Relaxed structures: Ag2ClBr

Films of Ag2ClBr with (11-20) faces were cut to different thicknesses. Each has the bulk's composition, and bare surfaces. Indices refer to the conventional cell of the ordered crystal (R-3m). On the cubic axes of the simpler crystal in which Cl and Br aren't told apart, (11-20) is of the type {110}. The in-plane lattice was held at the bulk's, and all atoms relaxed.

Ag2ClBr (R-3m), relaxed in PBE (VASP):
{"group": "R-3m", "cell": {"a": 4.054, "c": 19.763}, "sites": [["Ag", "6c", 0, 0, 0.253], ["Br", "3b", 0, 0, 0.5], ["Cl", "3a", 0, 0, 0]]}

The (11-20) surface of Ag2ClBr (R-3m), 4.1 Å film, relaxed in PBE (VASP):
8
Lattice="6.9912 0 0 -2.3508 6.6165 0 0 0 15.0278" pbc="T T F"
Cl -1.175 3.308 5.649
Br 3.496 0 5.989
Ag 4.102 3.245 7.293
Ag 0.539 3.371 7.293
Ag 1.714 0.063 7.735
Ag 2.926 6.553 7.735
Br 2.32 3.308 9.039
Cl 0 0 9.379

The (11-20) surface of Ag2ClBr (R-3m), 6.1 Å film, relaxed in PBE (VASP):
12
Lattice="6.9912 0 0 -2.3508 6.6165 0 0 0 17.0556" pbc="T T F"
Br 3.496 0 6.441
Cl -1.175 3.308 6.578
Ag 1.05 1.672 6.668
Ag 3.59 4.944 6.668
Cl 0 0 8.528
Ag 4.657 1.609 8.528
Br 2.32 3.308 8.528
Ag -0.017 5.007 8.528
Ag 1.05 1.672 10.387
Ag 3.59 4.944 10.387
Cl -1.175 3.308 10.478
Br 3.496 0 10.615

The (11-20) surface of Ag2ClBr (R-3m), 8.1 Å film, relaxed in PBE (VASP):
16
Lattice="6.9912 0 0 -2.3508 6.6165 0 0 0 19.0834" pbc="T T F"
Br 3.496 0 6.108
Cl -1.175 3.308 6.59
Ag 1.282 1.584 6.879
Ag 3.359 5.033 6.879
Ag 4.656 1.585 8.152
Ag -0.015 5.032 8.152
Cl 0 0 8.503
Br 2.32 3.308 8.759
Br 3.496 0 10.325
Cl -1.175 3.308 10.58
Ag 1.16 1.724 10.931
Ag 3.48 4.893 10.931
Ag 4.534 1.725 12.204
Ag 0.106 4.892 12.204
Cl 0 0 12.493
Br 2.32 3.308 12.975
